Relaxed structures: Pb2Cd2SSe3

One point defect at a time was put into Pb2Cd2SSe3: Se vacancy (site 1 of 3); Cd vacancy (next to 2 S and 2 Se); O interstitial. The perfect cell has 32 atoms. Its lattice was held, and the atoms relaxed.

Pb2Cd2SSe3 (P1), relaxed in HSE06:
32
Lattice="-5.3502 6.3311 -5.5424 -9.7484 -2.1104 0.3066 -4.3983 8.4415 5.849" pbc="T T T"
S -12.565 6.332 -3.9
Pb -6.268 4.22 -3.753
Se -8.227 6.33 -3.674
Pb -16.016 6.33 -3.446
Cd -12.517 4.222 -2.438
Cd -12.517 8.443 -2.438
Se -5.049 2.111 -1.332
Se -5.049 6.332 -1.332
Se -14.798 8.443 -1.026
Se -10.41 -0.001 -0.782
Pb -8.461 2.109 -0.815
Se -10.41 4.219 -0.782
Pb -8.461 6.33 -0.815
Se -10.41 8.44 -0.782
Pb -8.461 10.551 -0.815
Se -10.41 12.661 -0.782
Cd -5.043 0.001 0.301
Cd -5.043 4.222 0.301
Cd -14.792 6.332 0.608
Cd -14.792 10.553 0.608
S -7.215 4.222 1.642
S -7.215 8.443 1.642
Se -2.877 4.219 1.868
S -16.964 10.553 1.948
Pb -10.666 4.22 2.096
Pb -10.666 8.44 2.096
Se -12.625 6.33 2.175
Se -12.625 10.551 2.175
Cd -7.167 6.332 3.104
Cd -7.167 10.553 3.104
Se -9.448 6.332 4.517
Pb -12.859 6.33 5.034

Pb2Cd2SSe3 (P1), relaxed in PBEsol:
32
Lattice="-5.2518 6.2567 -5.4508 -9.5962 -2.0856 0.3277 -4.3444 8.3423 5.7784" pbc="T T T"
S -12.405 6.259 -3.847
Pb -6.12 4.17 -3.664
Se -8.089 6.255 -3.596
Pb -15.716 6.255 -3.336
Cd -12.315 4.174 -2.379
Cd -12.315 8.345 -2.379
Se -4.994 2.087 -1.32
Se -4.994 6.258 -1.32
Se -14.59 8.344 -0.993
Se -10.248 -0.002 -0.752
Se -10.248 4.169 -0.752
Se -10.248 8.34 -0.752
Se -10.248 12.511 -0.752
Pb -8.287 2.084 -0.744
Pb -8.287 6.255 -0.744
Pb -8.287 10.426 -0.744
Cd -4.964 0.002 0.317
Cd -4.964 4.173 0.317
Cd -14.56 6.258 0.645
Cd -14.56 10.429 0.645
S -7.153 4.173 1.603
S -7.153 8.344 1.603
Se -2.838 4.169 1.855
S -16.749 10.43 1.931
Pb -10.464 4.17 2.115
Pb -10.464 8.341 2.115
Se -12.434 6.255 2.182
Se -12.434 10.426 2.182
Cd -7.064 6.259 3.072
Cd -7.064 10.43 3.072
Se -9.338 6.258 4.458
Pb -12.631 6.255 5.034

Pb2Cd2SSe3 (P1), relaxed in r2SCAN:
32
Lattice="-5.3521 6.3195 -5.5407 -9.7399 -2.1065 0.2949 -4.3878 8.4261 5.8355" pbc="T T T"
S -12.568 6.321 -3.915
Pb -6.259 4.212 -3.754
Se -8.228 6.318 -3.68
Pb -15.999 6.318 -3.46
Cd -12.509 4.215 -2.45
Cd -12.509 8.428 -2.45
Se -5.045 2.107 -1.333
Se -5.045 6.321 -1.333
Se -14.785 8.427 -1.038
Se -10.41 -0.001 -0.801
Pb -8.449 2.105 -0.816
Se -10.41 4.212 -0.801
Pb -8.449 6.318 -0.816
Se -10.41 8.425 -0.801
Pb -8.449 10.531 -0.816
Se -10.41 12.638 -0.801
Cd -5.035 0.001 0.3
Cd -5.035 4.214 0.3
Cd -14.775 6.321 0.594
Cd -14.775 10.534 0.594
S -7.216 4.214 1.625
S -7.216 8.427 1.625
Se -2.876 4.212 1.86
S -16.956 10.534 1.92
Pb -10.647 4.212 2.081
Pb -10.647 8.425 2.081
Se -12.616 6.318 2.155
Se -12.616 10.531 2.155
Cd -7.157 6.321 3.091
Cd -7.157 10.534 3.091
Se -9.433 6.321 4.503
Pb -12.837 6.318 5.02

A neutral Se vacancy (site 1 of 3) in Pb2Cd2SSe3 (P1), 32-atom cell, relaxed in HSE06:
31
Lattice="-5.3502 6.3311 -5.5424 -9.7484 -2.1104 0.3066 -4.3983 8.4415 5.849" pbc="T T T"
Cd -9.816 6.288 -4.828
Pb -6.783 4.533 -3.913
S -12.281 6.301 -3.911
Pb -6.759 8.291 -3.804
Cd -12.549 4.206 -2.481
Cd -12.526 8.402 -2.487
Se -5.074 6.336 -1.386
Pb -8.637 6.322 -1.315
Se -4.917 1.94 -1.144
Se -14.822 8.382 -1.092
Se -10.411 4.192 -0.801
Se -10.418 8.44 -0.787
Pb -8.479 10.589 -0.759
Se -10.451 12.717 -0.779
Se -10.4 0.012 -0.683
Pb -8.382 2.107 -0.736
Cd -5.091 4.213 0.207
Cd -14.755 6.298 0.601
Cd -14.78 10.496 0.56
S -7.25 4.204 1.602
S -7.195 8.456 1.619
Se -2.952 4.311 1.874
S -16.943 10.509 1.928
Pb -10.621 4.245 2.099
Se -12.582 6.38 2.233
Pb -10.564 8.466 2.16
Se -12.616 10.547 2.201
Cd -7.206 6.323 3.052
Cd -7.175 10.547 3.128
Se -9.346 6.406 4.655
Pb -12.791 6.357 5.116

A neutral Se vacancy (site 1 of 3) in Pb2Cd2SSe3 (P1), 32-atom cell, relaxed in PBEsol:
31
Lattice="-5.2518 6.2567 -5.4508 -9.5962 -2.0856 0.3277 -4.3444 8.3423 5.7784" pbc="T T T"
Cd -9.559 6.196 -4.664
S -12.071 6.224 -3.882
Pb -6.67 4.5 -3.808
Pb -6.633 8.221 -3.664
Cd -12.325 8.305 -2.457
Cd -12.334 4.162 -2.432
Se -5.013 6.261 -1.395
Pb -8.451 6.255 -1.219
Se -4.846 1.869 -1.106
Se -14.625 8.249 -1.097
Se -10.248 4.132 -0.771
Se -10.278 8.348 -0.759
Pb -8.206 2.061 -0.676
Pb -8.334 10.478 -0.693
Se -10.304 12.59 -0.744
Se -10.246 0.005 -0.626
Cd -5.013 4.153 0.191
Cd -14.507 6.211 0.635
Cd -14.563 10.35 0.566
S -7.185 4.172 1.545
S -7.128 8.352 1.558
Se -2.941 4.305 1.856
S -16.725 10.373 1.919
Pb -10.425 4.212 2.12
Se -12.396 6.322 2.249
Pb -10.362 8.377 2.181
Se -12.443 10.408 2.194
Cd -7.109 6.252 3.018
Cd -7.066 10.408 3.102
Se -9.235 6.347 4.613
Pb -12.555 6.289 5.134

A neutral Se vacancy (site 1 of 3) in Pb2Cd2SSe3 (P1), 32-atom cell, relaxed in r2SCAN:
31
Lattice="-5.3521 6.3195 -5.5407 -9.7399 -2.1065 0.2949 -4.3878 8.4261 5.8355" pbc="T T T"
Cd -9.762 6.271 -4.792
Pb -6.785 4.524 -3.911
S -12.268 6.29 -3.938
Pb -6.756 8.284 -3.795
Cd -12.539 4.202 -2.5
Cd -12.521 8.388 -2.513
Se -5.068 6.325 -1.395
Pb -8.627 6.316 -1.303
Se -4.909 1.92 -1.136
Se -14.813 8.356 -1.119
Se -10.414 4.181 -0.819
Se -10.431 8.431 -0.804
Pb -8.477 10.572 -0.761
Se -10.453 12.699 -0.798
Se -10.4 0.012 -0.699
Pb -8.367 2.098 -0.737
Cd -5.083 4.202 0.191
Cd -14.768 10.469 0.535
Cd -14.73 6.282 0.586
S -7.251 4.205 1.575
S -7.195 8.436 1.592
Se -2.96 4.316 1.863
S -16.939 10.486 1.901
Pb -10.608 4.242 2.083
Pb -10.543 8.454 2.148
Se -12.575 6.376 2.218
Se -12.614 10.518 2.179
Cd -7.201 6.311 3.04
Cd -7.167 10.522 3.115
Se -9.328 6.403 4.654
Pb -12.764 6.348 5.109

A neutral Cd vacancy (next to 2 S and 2 Se) in Pb2Cd2SSe3 (P1), 32-atom cell, relaxed in HSE06:
31
Lattice="-5.3502 6.3311 -5.5424 -9.7484 -2.1104 0.3066 -4.3983 8.4415 5.849" pbc="T T T"
S -12.678 6.112 -4.17
Pb -6.224 4.137 -3.729
Se -8.11 6.295 -3.72
Pb -15.904 6.287 -3.485
Cd -12.466 4.31 -2.385
Se -5.074 2.078 -1.299
Se -5.025 6.441 -1.309
Pb -8.644 10.49 -1.314
Se -10.304 8.531 -0.853
Se -10.308 -0.068 -0.789
Pb -8.421 2.114 -0.768
Se -10.328 4.325 -0.819
Se -15.717 8.439 -0.754
Se -10.23 12.576 -0.803
Pb -8.242 6.354 -0.706
Cd -5.213 4.244 0.24
Cd -4.995 -0.025 0.375
Cd -14.849 6.294 0.797
Cd -14.926 10.597 0.795
S -7.415 4.384 1.428
Se -2.898 4.233 1.59
S -7.199 8.363 1.874
Pb -10.607 4.313 2.02
Se -12.512 6.462 2.061
Pb -10.54 8.529 2.058
S -17.049 10.575 2.142
Se -12.635 10.51 2.165
Cd -7.102 6.173 3.164
Cd -7.136 10.538 3.215
Se -9.378 6.249 4.585
Pb -12.543 6.406 5.141

A neutral Cd vacancy (next to 2 S and 2 Se) in Pb2Cd2SSe3 (P1), 32-atom cell, relaxed in PBEsol:
31
Lattice="-5.2518 6.2567 -5.4508 -9.5962 -2.0856 0.3277 -4.3444 8.3423 5.7784" pbc="T T T"
S -12.53 6.069 -4.048
Pb -6.103 4.133 -3.647
Se -8.063 6.219 -3.622
Pb -15.661 6.25 -3.301
Cd -12.318 4.189 -2.382
Se -4.984 2.084 -1.269
Se -4.989 6.292 -1.299
Se -14.843 8.355 -0.939
Se -10.236 4.187 -0.769
Se -10.334 8.375 -0.832
Pb -8.289 10.34 -0.802
Se -10.193 -0.053 -0.716
Pb -8.234 2.075 -0.651
Pb -8.314 6.3 -0.729
Se -10.204 12.457 -0.744
Cd -5.031 4.197 0.347
Cd -4.996 -0.02 0.361
Cd -14.528 6.3 0.67
Cd -14.562 10.401 0.688
S -7.321 4.429 1.359
S -7.106 8.376 1.664
Se -2.858 4.173 1.822
Pb -10.419 8.375 2
S -16.757 10.395 1.978
Pb -10.425 4.181 2.121
Se -12.365 6.32 2.151
Se -12.426 10.398 2.226
Cd -7.025 6.243 3.067
Cd -7.033 10.432 3.154
Se -9.282 6.23 4.487
Pb -12.482 6.253 5.101

A neutral Cd vacancy (next to 2 S and 2 Se) in Pb2Cd2SSe3 (P1), 32-atom cell, relaxed in r2SCAN:
31
Lattice="-5.3521 6.3195 -5.5407 -9.7399 -2.1065 0.2949 -4.3878 8.4261 5.8355" pbc="T T T"
S -12.678 6.128 -4.149
Pb -6.214 4.137 -3.73
Se -8.114 6.289 -3.72
Pb -15.882 6.283 -3.498
Cd -12.465 4.296 -2.398
Se -5.071 2.073 -1.296
Se -5.022 6.419 -1.304
Pb -8.624 10.474 -1.305
Se -10.328 8.502 -0.885
Se -10.312 -0.072 -0.813
Pb -8.409 2.106 -0.773
Se -10.329 4.309 -0.841
Se -15.638 8.423 -0.78
Se -10.241 12.578 -0.822
Pb -8.253 6.346 -0.719
Cd -5.213 4.233 0.25
Cd -4.997 -0.02 0.386
Cd -14.825 6.293 0.773
Cd -14.899 10.569 0.771
S -7.408 4.344 1.45
Se -2.889 4.227 1.574
S -7.202 8.352 1.844
Pb -10.581 4.296 2.01
Se -12.504 6.443 2.049
Pb -10.526 8.508 2.03
Se -12.622 10.493 2.142
S -17.042 10.551 2.098
Cd -7.097 6.165 3.149
Cd -7.134 10.52 3.197
Se -9.363 6.251 4.576
Pb -12.53 6.391 5.118

A neutral O interstitial in Pb2Cd2SSe3 (P1), 32-atom cell, relaxed in HSE06:
33
Lattice="-5.3502 6.3311 -5.5424 -9.7484 -2.1104 0.3066 -4.3983 8.4415 5.849" pbc="T T T"
S -12.55 6.293 -3.935
Pb -6.228 4.335 -3.657
Se -8.225 6.409 -3.692
Pb -16.038 6.378 -3.456
O -8.058 3.152 -2.989
Cd -12.491 4.19 -2.473
Cd -12.496 8.385 -2.456
Se -5.062 2.046 -1.398
Se -5.034 6.283 -1.364
Se -14.808 8.376 -1.098
Pb -8.481 6.318 -0.864
Pb -8.393 2.22 -0.803
Se -10.392 8.425 -0.808
Pb -8.497 10.566 -0.838
Se -10.452 12.636 -0.773
Se -10.45 0.021 -0.742
Se -10.457 4.237 -0.743
Cd -5.026 -0.035 0.287
Cd -5.042 4.161 0.25
Cd -14.894 10.489 0.495
Cd -14.791 6.297 0.562
S -7.221 4.142 1.586
S -7.19 8.396 1.623
Se -2.92 4.238 1.849
S -16.978 10.515 1.934
Pb -10.731 4.232 2.092
Se -12.632 6.385 2.142
Pb -10.464 8.325 2.096
Se -12.818 9.962 2.145
Cd -7.13 6.264 3.059
Cd -7.129 10.514 3.093
Se -9.402 6.296 4.507
Pb -12.942 6.362 5.002

A neutral O interstitial in Pb2Cd2SSe3 (P1), 32-atom cell, relaxed in PBEsol:
33
Lattice="-5.2518 6.2567 -5.4508 -9.5962 -2.0856 0.3277 -4.3444 8.3423 5.7784" pbc="T T T"
S -12.396 6.227 -3.883
Pb -6.118 4.232 -3.584
Se -8.091 6.312 -3.614
Pb -15.744 6.289 -3.336
O -8.02 3.123 -2.956
Cd -12.291 4.146 -2.418
Cd -12.284 8.295 -2.399
Se -5.001 2.023 -1.383
Se -4.979 6.211 -1.359
Se -14.601 8.282 -1.091
Pb -8.304 6.232 -0.792
Se -10.218 8.332 -0.78
Pb -8.306 10.444 -0.771
Se -10.288 0.033 -0.702
Pb -8.239 2.188 -0.74
Se -10.307 4.194 -0.703
Se -10.28 12.494 -0.735
Cd -4.954 -0.034 0.303
Cd -4.969 4.118 0.265
Cd -14.635 10.339 0.546
Cd -14.545 6.229 0.576
S -7.156 4.108 1.56
S -7.099 8.308 1.585
Se -2.877 4.194 1.832
S -16.751 10.399 1.914
Pb -10.54 4.208 2.119
Se -12.446 6.367 2.15
Pb -10.22 8.232 2.106
Se -12.631 9.751 2.192
Cd -7.023 6.201 3.03
Cd -7.023 10.402 3.058
Se -9.279 6.208 4.471
Pb -12.703 6.299 5.01

A neutral O interstitial in Pb2Cd2SSe3 (P1), 32-atom cell, relaxed in r2SCAN:
33
Lattice="-5.3521 6.3195 -5.5407 -9.7399 -2.1065 0.2949 -4.3878 8.4261 5.8355" pbc="T T T"
S -12.554 6.284 -3.952
Pb -6.229 4.317 -3.66
Se -8.227 6.396 -3.702
Pb -16.021 6.368 -3.464
O -8.092 3.17 -2.99
Cd -12.483 4.183 -2.489
Cd -12.483 8.37 -2.466
Se -5.062 2.044 -1.407
Se -5.03 6.271 -1.37
Se -14.792 8.362 -1.112
Pb -8.47 6.296 -0.869
Se -10.451 0.022 -0.757
Pb -8.387 2.213 -0.803
Se -10.463 4.226 -0.757
Se -10.387 8.405 -0.824
Pb -8.483 10.544 -0.837
Se -10.454 12.609 -0.787
Cd -5.037 4.153 0.245
Cd -5.02 -0.031 0.283
Cd -14.767 6.284 0.544
Cd -14.866 10.471 0.486
S -7.221 4.135 1.572
S -7.183 8.382 1.605
Se -2.922 4.232 1.842
S -16.965 10.497 1.903
Pb -10.714 4.226 2.081
Se -12.623 6.378 2.125
Pb -10.431 8.309 2.085
Se -12.796 9.94 2.123
Cd -7.118 6.252 3.042
Cd -7.116 10.497 3.077
Se -9.383 6.285 4.496
Pb -12.921 6.347 4.992
